Computed properties of MoNiSi2 (Cm)

MoNiSi2 was modelled from RuNiSi2 (Cm) by replacing Ru by Mo.

How was it computed?
The geometry is from r2SCAN (our DFT code, 500 eV cutoff) under symmetry constraints. Values from PBEsol (our DFT code) follow a separate relaxation.

Computing times, on virtual CPUs of a shared AMD EPYC server
Method | k-points | One run
r2SCAN (our DFT code) | 15×15×10 | 2.4 min on 1 CPU
PBEsol (our DFT code) | 15×15×10 | 97 s on 1 CPU
MVS (VASP) | 15×15×10 | not given
r2SCAN (our DFT code, second run) | 15×15×10 | 72 s on 1 CPU
HSE06 (our DFT code) | 12×12×8 | 57 s on 6 CPUs
RPA@r2SCAN (VASP) | n/a | not given
One run is the wall time to compute the 4-atom cell from scratch, at fixed geometry with those k-points, plus any analysis of its bands, orbitals and charges, which differs between methods. The RPA's time for a cell covers about twenty starts of its program, on the primitive cell and several k-meshes, which count as one run.

A machine-learned potential finds that this structure, once disturbed, distorts and gains at least 64 meV per atom. The properties listed below are for a state with no moment on Ni. The plasma energy is the unscreened one, from the bands' slopes on the Fermi surface, which was sampled on a fine grid of its own, and not on the k-mesh. It is not the plasmon's energy, which is shifted by transitions between bands. Among metals that have been measured, Drude fits to optical data mostly come within 10% of such values for simple and noble metals. They are up to about 40% lower for transition metals and their compounds, and lower still for strongly correlated ones. The mean over directions is a root mean square. The product ρλ of resistivity and mean free path follows from the Fermi surface alone, which was sampled on a fine grid of its own, and not on the k-mesh. It assumes one mean free path λ for all electrons, and gives neither ρ nor λ by itself. The smaller it is, the less resistivity a thin film's or wire's surfaces add. As a guide to real films it is rough: among metals that have been measured, fits to resistivity against thickness match it for some, and are larger for most, at times tenfold. The mean over directions is a harmonic one.

What does the calculation predict?
Method | Formation energy (eV/atom) | Volume per atom (Å³) | Drude plasma energy (mean over directions), in eV | Resistivity times mean free path, ρλ (mean over directions), in 10⁻¹⁶ Ω m²
r2SCAN | −0.243 | 12.73 | 3.18 | 17.5
PBEsol | −0.379 | 12.65 | 3.06 | 17.7

It has no band gap in r2SCAN, and the states at the Fermi level are mainly Mo d and Ni d. It has none in HSE06 either.

What is known of its stability?
At 0 K, PBEsol finds no imaginary vibration at the zone centre, though the machine-learned potential MACE-MPA-0 finds it unstable, with imaginary vibration in a supercell of 64 atoms (down to 107i cm⁻¹). The RPA's numerical error is about 5 meV per atom in a crystal with a clear gap and 15 in one without, or at times three times that, so it doesn't resolve smaller differences. Its formation energies count from magnetic elements whose own energies can be 0.1 to 0.2 eV per atom off. In RPA@r2SCAN (VASP), at the r2SCAN geometry, this crystal's formation energy from the elements is −0.205 eV/atom.

Where are the atoms?
data_MoNiSi2
_symmetry_space_group_name_H-M 'Cm'
_symmetry_Int_Tables_number 8
_cell_length_a 8.917
_cell_length_b 2.896
_cell_length_c 4.145
_cell_angle_alpha 90
_cell_angle_beta 107.93
_cell_angle_gamma 90
loop_
_atom_site_label
_atom_site_fract_x
_atom_site_fract_y
_atom_site_fract_z
Si1 0.4867 0 0.4764
Si2 0.7395 0 0.1148
Ni1 0.9985 0 0.9962
Mo1 0.2331 0 0.6084